Computed properties of Nb2RuPt (Pmm2)

This crystal was derived from Mo2RuPt (Pmm2; itself made from MoIr by substitution) by replacing Mo by Nb.

The DFT code relaxed the cell in PBEsol, with the DFT code's soft PAW datasets, plane waves to 420 eV, Gaussian smearing of 0.1 eV. A copy was also relaxed with the machine-learned potential PET-OMat-S.

Computing times, on virtual CPUs of a shared Intel Xeon (Granite Rapids) server
Method | k-points | One run
PBEsol | 14×9×8 | 2.2 min on 1 CPU
r2SCAN | 14×9×8 | 1.7 min on 1 CPU
PET-OMat-S | n/a | under 1 s on 1 CPU
One run is the wall time to compute the 4-atom cell from scratch, at fixed geometry with those k-points, plus any analysis of its bands, orbitals and charges, which differs between methods.

A machine-learned potential finds that this structure, once disturbed, distorts and gains at least 18 meV per atom. The plasma energy is the unscreened one, from the bands' slopes on the Fermi surface, which was sampled on a fine grid of its own, and not on the k-mesh. It is not the plasmon's energy, which is shifted by transitions between bands. Among metals that have been measured, Drude fits to optical data mostly come within 10% of such values for simple and noble metals. They are up to about 40% lower for transition metals and their compounds, and lower still for strongly correlated ones. The mean over directions is a root mean square. Spin-orbit coupling can matter with Pt: in tests on metals with 5d elements, it lowered the plasma energy by 5% typically and 17% at most. The product ρλ of resistivity and mean free path follows from the Fermi surface alone, which was sampled on a fine grid of its own, and not on the k-mesh. It assumes one mean free path λ for all electrons, and gives neither ρ nor λ by itself. The smaller it is, the less resistivity a thin film's or wire's surfaces add. As a guide to real films it is rough: among metals that have been measured, fits to resistivity against thickness match it for some, and are larger for most, at times tenfold. The mean over directions is a harmonic one. Spin-orbit coupling can matter with Pt: in tests on W and Pt, it raised ρλ by 10 to 25%.

data_Nb2RuPt
_symmetry_space_group_name_H-M 'Pmm2'
_symmetry_Int_Tables_number 25
_cell_length_a 2.828
_cell_length_b 4.556
_cell_length_c 4.884
_cell_angle_alpha 90
_cell_angle_beta 90
_cell_angle_gamma 90
loop_
_atom_site_label
_atom_site_fract_x
_atom_site_fract_y
_atom_site_fract_z
Nb1 0 0 0.1847
Nb2 0 0.5 0.8039
Ru1 0.5 0 0.6925
Pt1 0.5 0.5 0.3189

Property | Method and value
Formation energy (eV/atom) | PBEsol gives −0.362, PET-OMat-S gives −0.338
Volume per atom (Å³) | PBEsol gives 15.73, PET-OMat-S gives 16.44
Drude plasma energy (mean over directions), in eV | PBEsol gives 5.47
Resistivity times mean free path, ρλ (mean over directions), in 10⁻¹⁶ Ω m² | PBEsol gives 7.33

It has no band gap in PBEsol, and the states at the Fermi level are mainly Nb d and Ru d.

At 0 K, PBEsol finds it unstable against strain.